Relaxed structures: Ge

Films of Ge with (001) faces were cut to different thicknesses. Hydrogen caps every broken bond. The in-plane lattice was held at the bulk's, and all atoms relaxed.

The (001) surface of Ge (Fd-3m), 9.9 Å film, hydrogen-capped, relaxed in PBEsol (GPAW):
11
Lattice="4.021 0 0 0 4.021 0 0 0 23.3127" pbc="T T F"
H 1.235 2.011 6.498
H 2.786 2.011 6.498
Ge 0 2.011 7.441
Ge 0 0 8.828
Ge 2.011 0 10.242
Ge 2.011 2.011 11.656
Ge 0 2.011 13.071
Ge 0 0 14.485
Ge 2.011 0 15.871
H 2.011 1.235 16.815
H 2.011 2.786 16.815
